Relaxed structures: Hg2Zn3S3Se2

One point defect at a time was put into Hg2Zn3S3Se2: Se-on-S antisite (site 1 of 3); Zn vacancy (site 1 of 3); Zn interstitial. The perfect cell has 40 atoms. Its lattice was held, and the atoms relaxed.

Hg2Zn3S3Se2 (R3m), relaxed in optPBE-vdW (VASP):
{"group": "R3m", "cell": {"a": 4.057, "c": 51.344}, "sites": [["Hg", "3a", 0, 0, 0.5313], ["Hg", "3a", 0, 0, 0.728], ["S", "3a", 0, 0, 0.4814], ["S", "3a", 0, 0, 0.6781], ["S", "3a", 0, 0, 0.9516], ["Se", "3a", 0, 0, 0.0863], ["Se", "3a", 0, 0, 0.223], ["Zn", "3a", 0, 0, 0.1346], ["Zn", "3a", 0, 0, 0.2713], ["Zn", "3a", 0, 0, 0.9977]]}

Hg2Zn3S3Se2 (R3m), relaxed in r2SCAN+D3(BJ) (our DFT code):
{"group": "R3m", "cell": {"a": 3.964, "c": 50.247}, "sites": [["Hg", "3a", 0, 0, 0.5312], ["Hg", "3a", 0, 0, 0.7279], ["S", "3a", 0, 0, 0.4814], ["S", "3a", 0, 0, 0.6782], ["S", "3a", 0, 0, 0.9516], ["Se", "3a", 0, 0, 0.0864], ["Se", "3a", 0, 0, 0.223], ["Zn", "3a", 0, 0, 0.1346], ["Zn", "3a", 0, 0, 0.2712], ["Zn", "3a", 0, 0, 0.9978]]}

A neutral Se-on-S antisite (site 1 of 3) in Hg2Zn3S3Se2 (R3m), 40-atom cell, relaxed in r2SCAN (our DFT code):
{"group": "R3m", "cell": {"a": 7.982, "c": 50.403}, "sites": [["Hg", "3a", 0, 0, 0.7689], ["Hg", "3a", 0, 0, 0.9678], ["Hg", "9b", 0.1667, 0.3334, 0.3023], ["Hg", "9b", 0.1671, 0.3342, 0.1056], ["S", "3a", 0, 0, 0.0177], ["S", "3a", 0, 0, 0.5485], ["S", "9b", 0.0001, 0.5, 0.0187], ["S", "9b", 0.1667, 0.3335, 0.1553], ["S", "9b", 0.1673, 0.3346, 0.8822], ["Se", "3a", 0, 0, 0.2777], ["Se", "3a", 0, 0, 0.4139], ["Se", "3a", 0, 0, 0.8208], ["Se", "9b", 0.0022, 0.5011, 0.2772], ["Se", "9b", 0.1698, 0.3396, 0.7466], ["Zn", "3a", 0, 0, 0.2295], ["Zn", "3a", 0, 0, 0.3655], ["Zn", "3a", 0, 0, 0.5024], ["Zn", "9b", 0.0003, 0.5001, 0.2289], ["Zn", "9b", 0.1678, 0.3355, 0.6984], ["Zn", "9b", 0.1706, 0.3412, 0.836]]}

A neutral Se-on-S antisite (site 1 of 3) in Hg2Zn3S3Se2 (R3m), 40-atom cell, relaxed in PBEsol (our DFT code):
{"group": "R3m", "cell": {"a": 7.931, "c": 49.992}, "sites": [["Hg", "3a", 0, 0, 0.0322], ["Hg", "3a", 0, 0, 0.2313], ["Hg", "9b", 0.0013, 0.5006, 0.2277], ["Hg", "9b", 0.1667, 0.3334, 0.3643], ["S", "3a", 0, 0, 0.4514], ["S", "3a", 0, 0, 0.9824], ["S", "9b", 0, 0.5, 0.9812], ["S", "9b", 0.0003, 0.5001, 0.178], ["S", "9b", 0.0012, 0.5006, 0.451], ["Se", "3a", 0, 0, 0.1793], ["Se", "3a", 0, 0, 0.586], ["Se", "3a", 0, 0, 0.7222], ["Se", "9b", 0.0071, 0.5035, 0.5867], ["Se", "9b", 0.1679, 0.3357, 0.056], ["Zn", "3a", 0, 0, 0.4977], ["Zn", "3a", 0, 0, 0.6347], ["Zn", "3a", 0, 0, 0.7706], ["Zn", "9b", 0.0024, 0.5012, 0.6351], ["Zn", "9b", 0.0079, 0.504, 0.4974], ["Zn", "9b", 0.1668, 0.3336, 0.1045]]}

A neutral Se-on-S antisite (site 1 of 3) in Hg2Zn3S3Se2 (R3m), 40-atom cell, relaxed in optPBE-vdW (VASP):
{"group": "R3m", "cell": {"a": 8.113, "c": 51.344}, "sites": [["Hg", "3a", 0, 0, 0.7687], ["Hg", "3a", 0, 0, 0.9676], ["Hg", "9b", 0.0002, 0.5001, 0.969], ["Hg", "9b", 0.1673, 0.3345, 0.1057], ["S", "3a", 0, 0, 0.0177], ["S", "3a", 0, 0, 0.5485], ["S", "9b", 0, 0.5, 0.0188], ["S", "9b", 0.1667, 0.3335, 0.1555], ["S", "9b", 0.1673, 0.3346, 0.8822], ["Se", "3a", 0, 0, 0.2776], ["Se", "3a", 0, 0, 0.4139], ["Se", "3a", 0, 0, 0.8208], ["Se", "9b", 0.0026, 0.5013, 0.2771], ["Se", "9b", 0.1702, 0.3403, 0.7466], ["Zn", "3a", 0, 0, 0.2294], ["Zn", "3a", 0, 0, 0.3655], ["Zn", "3a", 0, 0, 0.5026], ["Zn", "9b", 0.0002, 0.5001, 0.2288], ["Zn", "9b", 0.168, 0.3359, 0.6984], ["Zn", "9b", 0.1705, 0.3409, 0.8361]]}

A neutral Se-on-S antisite (site 1 of 3) in Hg2Zn3S3Se2 (R3m), 40-atom cell, relaxed in r2SCAN+D3(BJ) (our DFT code):
{"group": "R3m", "cell": {"a": 7.927, "c": 50.247}, "sites": [["Hg", "3a", 0, 0, 0.769], ["Hg", "3a", 0, 0, 0.9679], ["Hg", "9b", 0, 0.5, 0.9692], ["Hg", "9b", 0.1672, 0.3343, 0.1058], ["S", "3a", 0, 0, 0.0177], ["S", "3a", 0, 0, 0.5485], ["S", "9b", 0, 0.5, 0.0188], ["S", "9b", 0.1668, 0.3336, 0.1554], ["S", "9b", 0.1673, 0.3345, 0.8822], ["Se", "3a", 0, 0, 0.2776], ["Se", "3a", 0, 0, 0.4138], ["Se", "3a", 0, 0, 0.8208], ["Se", "9b", 0.0024, 0.5012, 0.277], ["Se", "9b", 0.1701, 0.3401, 0.7465], ["Zn", "3a", 0, 0, 0.2295], ["Zn", "3a", 0, 0, 0.3655], ["Zn", "3a", 0, 0, 0.5024], ["Zn", "9b", 0.0003, 0.5001, 0.2289], ["Zn", "9b", 0.1678, 0.3356, 0.6983], ["Zn", "9b", 0.1705, 0.3411, 0.8361]]}

A neutral Zn vacancy (site 1 of 3) in Hg2Zn3S3Se2 (R3m), 40-atom cell, relaxed in r2SCAN (our DFT code):
{"group": "R3m", "cell": {"a": 7.982, "c": 50.403}, "sites": [["Hg", "3a", 0, 0, 0.2682], ["Hg", "3a", 0, 0, 0.4697], ["Hg", "9b", 0.0011, 0.5005, 0.4717], ["Hg", "9b", 0.1812, 0.3623, 0.6051], ["S", "3a", 0, 0, 0.0488], ["S", "3a", 0, 0, 0.3202], ["S", "3a", 0, 0, 0.5191], ["S", "9b", 0.0003, 0.5002, 0.0481], ["S", "9b", 0.1669, 0.3337, 0.8532], ["S", "9b", 0.1672, 0.3344, 0.655], ["Se", "3a", 0, 0, 0.7776], ["Se", "3a", 0, 0, 0.9083], ["Se", "9b", 0.0029, 0.5014, 0.7776], ["Se", "9b", 0.1726, 0.3453, 0.2474], ["Zn", "3a", 0, 0, 0.0026], ["Zn", "3a", 0, 0, 0.7288], ["Zn", "9b", 0.0039, 0.5019, 0.0015], ["Zn", "9b", 0.0121, 0.506, 0.8641], ["Zn", "9b", 0.1672, 0.3344, 0.0623]]}

A neutral Zn vacancy (site 1 of 3) in Hg2Zn3S3Se2 (R3m), 40-atom cell, relaxed in PBEsol (our DFT code):
{"group": "R3m", "cell": {"a": 7.931, "c": 49.992}, "sites": [["Hg", "3a", 0, 0, 0.0302], ["Hg", "3a", 0, 0, 0.2319], ["Hg", "9b", 0.0323, 0.5161, 0.2285], ["Hg", "9b", 0.1673, 0.3345, 0.3615], ["S", "3a", 0, 0, 0.18], ["S", "3a", 0, 0, 0.451], ["S", "3a", 0, 0, 0.9807], ["S", "9b", 0.0016, 0.5008, 0.1786], ["S", "9b", 0.1668, 0.3336, 0.7852], ["S", "9b", 0.1679, 0.3358, 0.3131], ["Se", "3a", 0, 0, 0.593], ["Se", "3a", 0, 0, 0.7221], ["Se", "9b", 0.0129, 0.5065, 0.5858], ["Se", "9b", 0.1683, 0.3365, 0.0554], ["Zn", "3a", 0, 0, 0.4975], ["Zn", "3a", 0, 0, 0.7712], ["Zn", "9b", 0.0012, 0.5006, 0.771], ["Zn", "9b", 0.1685, 0.3371, 0.832], ["Zn", "9b", 0.1729, 0.3458, 0.9691]]}

A neutral Zn vacancy (site 1 of 3) in Hg2Zn3S3Se2 (R3m), 40-atom cell, relaxed in optPBE-vdW (VASP):
{"group": "R3m", "cell": {"a": 8.113, "c": 51.344}, "sites": [["Hg", "3a", 0, 0, 0.2675], ["Hg", "3a", 0, 0, 0.4698], ["Hg", "9b", 0.0016, 0.5008, 0.472], ["Hg", "9b", 0.1821, 0.3642, 0.6053], ["S", "3a", 0, 0, 0.0488], ["S", "3a", 0, 0, 0.32], ["S", "3a", 0, 0, 0.5191], ["S", "9b", 0.0005, 0.5002, 0.0481], ["S", "9b", 0.0036, 0.5018, 0.5202], ["S", "9b", 0.1673, 0.3346, 0.6552], ["Se", "3a", 0, 0, 0.7775], ["Se", "3a", 0, 0, 0.9078], ["Se", "9b", 0.0036, 0.5018, 0.7776], ["Se", "9b", 0.1738, 0.3475, 0.2472], ["Zn", "3a", 0, 0, 0.0028], ["Zn", "3a", 0, 0, 0.7286], ["Zn", "9b", 0.0052, 0.5026, 0.0015], ["Zn", "9b", 0.0141, 0.507, 0.8638], ["Zn", "9b", 0.1672, 0.3344, 0.0623]]}

A neutral Zn vacancy (site 1 of 3) in Hg2Zn3S3Se2 (R3m), 40-atom cell, relaxed in r2SCAN+D3(BJ) (our DFT code):
{"group": "R3m", "cell": {"a": 7.927, "c": 50.247}, "sites": [["Hg", "3a", 0, 0, 0.268], ["Hg", "3a", 0, 0, 0.4698], ["Hg", "9b", 0.002, 0.501, 0.472], ["Hg", "9b", 0.1826, 0.3652, 0.6052], ["S", "3a", 0, 0, 0.0488], ["S", "3a", 0, 0, 0.32], ["S", "3a", 0, 0, 0.5191], ["S", "9b", 0.0004, 0.5002, 0.048], ["S", "9b", 0.0023, 0.5012, 0.5201], ["S", "9b", 0.1673, 0.3346, 0.6549], ["Se", "3a", 0, 0, 0.7775], ["Se", "3a", 0, 0, 0.9075], ["Se", "9b", 0.0035, 0.5018, 0.7776], ["Se", "9b", 0.1733, 0.3466, 0.2474], ["Zn", "3a", 0, 0, 0.0027], ["Zn", "3a", 0, 0, 0.7286], ["Zn", "9b", 0.0041, 0.5021, 0.0014], ["Zn", "9b", 0.0117, 0.5059, 0.8642], ["Zn", "9b", 0.1672, 0.3345, 0.0623]]}

A neutral Zn interstitial in Hg2Zn3S3Se2 (R3m), 40-atom cell, spin-polarized, relaxed in r2SCAN (our DFT code):
{"group": "R3m", "cell": {"a": 7.982, "c": 50.403}, "sites": [["Hg", "3a", 0, 0, 0.772], ["Hg", "3a", 0, 0, 0.9698], ["Hg", "9b", 0.0032, 0.5016, 0.7728], ["Hg", "9b", 0.1673, 0.3346, 0.2996], ["S", "3a", 0, 0, 0.019], ["S", "3a", 0, 0, 0.5482], ["S", "3a", 0, 0, 0.8218], ["S", "9b", 0.0001, 0.5001, 0.8223], ["S", "9b", 0.0082, 0.5041, 0.0204], ["S", "9b", 0.1676, 0.3352, 0.881], ["Se", "3a", 0, 0, 0.2769], ["Se", "3a", 0, 0, 0.4165], ["Se", "9b", 0.1673, 0.3345, 0.7478], ["Se", "9b", 0.1723, 0.3446, 0.6085], ["Zn", "3a", 0, 0, 0.2279], ["Zn", "3a", 0, 0, 0.3689], ["Zn", "3a", 0, 0, 0.5021], ["Zn", "3a", 0, 0, 0.6596], ["Zn", "9b", 0.167, 0.3339, 0.8351], ["Zn", "9b", 0.1674, 0.3348, 0.6999], ["Zn", "9b", 0.168, 0.3359, 0.5607]]}

A neutral Zn interstitial in Hg2Zn3S3Se2 (R3m), 40-atom cell, spin-polarized, relaxed in PBEsol (our DFT code):
{"group": "R3m", "cell": {"a": 7.931, "c": 49.992}, "sites": [["Hg", "3a", 0, 0, 0.0301], ["Hg", "3a", 0, 0, 0.2278], ["Hg", "9b", 0.1674, 0.3348, 0.3667], ["Hg", "9b", 0.1692, 0.3384, 0.5607], ["S", "3a", 0, 0, 0.1781], ["S", "3a", 0, 0, 0.4517], ["S", "3a", 0, 0, 0.9808], ["S", "9b", 0.001, 0.5005, 0.452], ["S", "9b", 0.1669, 0.3338, 0.5111], ["S", "9b", 0.1716, 0.3433, 0.3136], ["Se", "3a", 0, 0, 0.5833], ["Se", "3a", 0, 0, 0.7233], ["Se", "9b", 0.0093, 0.5047, 0.7242], ["Se", "9b", 0.1668, 0.3337, 0.9191], ["Zn", "3a", 0, 0, 0.3395], ["Zn", "3a", 0, 0, 0.4981], ["Zn", "3a", 0, 0, 0.6311], ["Zn", "3a", 0, 0, 0.7725], ["Zn", "9b", 0.0004, 0.5002, 0.4983], ["Zn", "9b", 0.0005, 0.5002, 0.634], ["Zn", "9b", 0.0016, 0.5008, 0.7724]]}

A neutral Zn interstitial in Hg2Zn3S3Se2 (R3m), 40-atom cell, spin-polarized, relaxed in optPBE-vdW (VASP):
{"group": "R3m", "cell": {"a": 8.113, "c": 51.344}, "sites": [["Hg", "3a", 0, 0, 0.772], ["Hg", "3a", 0, 0, 0.9701], ["Hg", "9b", 0.0023, 0.5012, 0.9662], ["Hg", "9b", 0.0029, 0.5014, 0.7728], ["S", "3a", 0, 0, 0.0194], ["S", "3a", 0, 0, 0.5483], ["S", "3a", 0, 0, 0.8219], ["S", "9b", 0.0002, 0.5001, 0.8225], ["S", "9b", 0.009, 0.5045, 0.02], ["S", "9b", 0.1671, 0.3342, 0.8811], ["Se", "3a", 0, 0, 0.2761], ["Se", "3a", 0, 0, 0.4163], ["Se", "9b", 0.1672, 0.3344, 0.7477], ["Se", "9b", 0.1719, 0.3439, 0.6088], ["Zn", "3a", 0, 0, 0.2271], ["Zn", "3a", 0, 0, 0.3687], ["Zn", "3a", 0, 0, 0.5023], ["Zn", "3a", 0, 0, 0.6594], ["Zn", "9b", 0, 0.5, 0.5019], ["Zn", "9b", 0.167, 0.334, 0.6998], ["Zn", "9b", 0.1676, 0.3352, 0.561]]}

A neutral Zn interstitial in Hg2Zn3S3Se2 (R3m), 40-atom cell, spin-polarized, relaxed in r2SCAN+D3(BJ) (our DFT code):
{"group": "R3m", "cell": {"a": 7.927, "c": 50.247}, "sites": [["Hg", "3a", 0, 0, 0.7721], ["Hg", "3a", 0, 0, 0.9693], ["Hg", "9b", 0.0012, 0.5006, 0.9668], ["Hg", "9b", 0.0051, 0.5025, 0.7729], ["S", "3a", 0, 0, 0.0187], ["S", "3a", 0, 0, 0.5481], ["S", "3a", 0, 0, 0.8218], ["S", "9b", 0.0003, 0.5002, 0.8223], ["S", "9b", 0.0099, 0.5049, 0.0204], ["S", "9b", 0.1674, 0.3348, 0.881], ["Se", "3a", 0, 0, 0.2766], ["Se", "3a", 0, 0, 0.4168], ["Se", "9b", 0.167, 0.3341, 0.7475], ["Se", "9b", 0.1711, 0.3422, 0.6085], ["Zn", "3a", 0, 0, 0.2277], ["Zn", "3a", 0, 0, 0.3694], ["Zn", "3a", 0, 0, 0.5021], ["Zn", "3a", 0, 0, 0.6597], ["Zn", "9b", 0.1669, 0.3337, 0.8351], ["Zn", "9b", 0.1677, 0.3354, 0.6996], ["Zn", "9b", 0.1678, 0.3356, 0.5608]]}
